Computed properties of Bi2RuTiO6 (R-3)

Bi2RuTiO6 was built from Bi2RuFeO6 (R3; itself made from BiFeO3 by substitution) by replacing Fe by Ti.

How was it computed?
Structure relaxed by PBEsol in the program VASP. Also run on that structure: the hybrid HSEsol (VASP) and r2SCAN (GPAW). Relaxed separately: the machine-learned potential PET-OMat-S.

Computing times, on virtual CPUs of a shared server
Method | k-points | One run
PBEsol (VASP) | 7×7×7 | not given
r2SCAN (GPAW) | 7×7×7 | 8.5 min on 8 CPUs
HSEsol (VASP) | 4×4×4 | not given
PET-OMat-S | n/a | under 1 s on 1 CPU
One run is the wall time to compute the 10-atom cell from scratch, at fixed geometry with those k-points, plus any analysis of its bands, orbitals and charges, which differs between methods.

A machine-learned potential finds that this structure, once disturbed, distorts and gains at least 7 meV per atom. Spin-orbit coupling is left out of the properties listed below, though the crystal holds Bi.

Where are the atoms?
The crystal is trigonal (R-3). Its primitive cell in extended XYZ format, in Å:
10
Lattice="2.8587 -1.6505 4.1836 0 3.3009 4.1836 -2.8587 -1.6505 4.1836" pbc="T T T"
O -1.285 1.985 5.927
O 2.361 0.12 5.927
O -1.077 -2.105 5.927
O 0.497 1.53 7.847
O 1.077 -1.196 7.847
O -1.574 -0.334 7.847
Ti 0 0 8.979
Ru 0 0 2.703
Bi 0 0 5.894
Bi 0 0 12.063

Ti has 6 O at 1.97 Å; Bi has 6 O at 2.36 to 2.53 Å; Ru has 6 O at 2.07 Å.

What does the calculation predict?
Band gap (eV): PBEsol gives 0.28, HSEsol gives 1.20, r2SCAN gives 0.58
Formation energy (eV/atom): PBEsol gives −1.653
Volume per atom (Å³): PBEsol gives 11.84, PET-OMat-S gives 12.35
Bulk modulus (GPa): PET-OMat-S gives 134

What is known of its stability?
At 0 K, PET-OMat-S finds it unstable, with imaginary vibration at the zone centre (down to 61i cm⁻¹).